Pd12AuSn3 (P4/mmm)

This crystal was derived from Pd12NiSn3 (P4/mmm) by replacing Ni by Au.

How was it computed?
Structure relaxed by PBEsol in the program VASP. Also run on that structure: r2SCAN (VASP). Relaxed separately: the machine-learned potential MACE-MPA-0.

Computing times, on virtual CPUs of a shared AMD EPYC server
Method | k-points | One run
PBEsol (VASP) | 7×7×2 | 2 min on 8 CPUs
r2SCAN (VASP) | 7×7×2 | 5.7 min on 8 CPUs
MACE-MPA-0 | n/a | under 1 s on 1 CPU
One run is the wall time to compute the 16-atom cell from scratch, at fixed geometry with those k-points, plus any analysis of its bands, orbitals and charges, which differs between methods.

The density of states is a broadened average over interpolated bands, and can be 20% or more from the value at the Fermi level itself. A review of the runs doubts the density of states, as the average over energy may be far from the value at the Fermi level itself, and can even change the other way.

Where are the atoms?
The crystal is tetragonal (P4/mmm). Its primitive cell in extended XYZ format, in Å:
16
Lattice="3.9676 0 0 0 3.9676 0 0 0 15.8055" pbc="T T T"
Au 0 0 0
Pd 1.984 1.984 0
Pd 1.984 1.984 7.903
Pd 1.984 1.984 3.951
Pd 1.984 1.984 11.855
Pd 0 1.984 1.967
Pd 0 1.984 13.838
Pd 1.984 0 1.967
Pd 1.984 0 13.838
Pd 0 1.984 5.912
Pd 0 1.984 9.894
Pd 1.984 0 5.912
Pd 1.984 0 9.894
Sn 0 0 7.903
Sn 0 0 3.892
Sn 0 0 11.913

What does the calculation predict?
Formation energy (eV/atom): PBEsol gives −0.406, MACE-MPA-0 gives −0.397
Volume per atom (Å³): PBEsol gives 15.55, MACE-MPA-0 gives 16.54
Bulk modulus (GPa): MACE-MPA-0 gives 142
Density of states within 0.4 eV of E_F (states/eV per atom): PBEsol gives 0.73, r2SCAN gives 0.67

It has no band gap in PBEsol, and the states at the Fermi level are mainly Pd d.

What is known of its stability?
At 0 K, MACE-MPA-0 finds no imaginary vibration in a supercell of 64 atoms.